RuCoAs (P4/nmm)

RuCoAs was modelled from MnCoAs (P4/nmm; itself made from LiFeAs by substitution) by replacing Mn by Ru.

The geometry is from LDA (VASP, 500 eV cutoff) under symmetry constraints. Values from the machine-learned potential PET-OMat-S follow a separate relaxation.

Computing times, on virtual CPUs of a shared server
Method | k-points | One run
LDA (VASP) | 11×11×6 | 3.1 min on 2 CPUs
PET-OMat-S | n/a | under 1 s on 1 CPU
One run is the wall time to compute the 6-atom cell from scratch, at fixed geometry with those k-points, plus any analysis of its bands, orbitals and charges, which differs between methods.

The density of states is a broadened average over interpolated bands, and can be 20% or more from the value at the Fermi level itself. Bulk RuCoAs was computed with parallel spins. At its relaxed geometry under LDA, the lower of two antiparallel starts ends within 15 meV per magnetic atom, so the true order is left open.

Formation energy (eV/atom): LDA gives −0.138, PET-OMat-S gives −0.071
Spin moment per atom (μB): LDA gives 0.23
Volume per atom (Å³): LDA gives 12.52, PET-OMat-S gives 13.25
Bulk modulus (GPa): PET-OMat-S gives 205
Density of states at E_F (states/eV per atom): LDA gives 1.39

It has no band gap in LDA, and the states at the Fermi level are mainly Ru d and Co d. In GPAW, LDA gives a spin moment per atom of 0.28 μB. Local-orbital PBE in the program CP2K disagrees on the spin moment per atom, giving 0.53 μB.

At 0 K, PET-OMat-S finds no imaginary vibration in a supercell of 48 atoms.

The crystal is tetragonal (P4/nmm). Its primitive cell in POSCAR format:
RuCoAs
1.0
3.579 0 0
0 3.579 0
0 0 5.8654
Ru Co As
2 2 2
Direct
0.5 0 0.8505
0 0.5 0.1495
0 0 0.5
0.5 0.5 0.5
0.5 0 0.251
0 0.5 0.749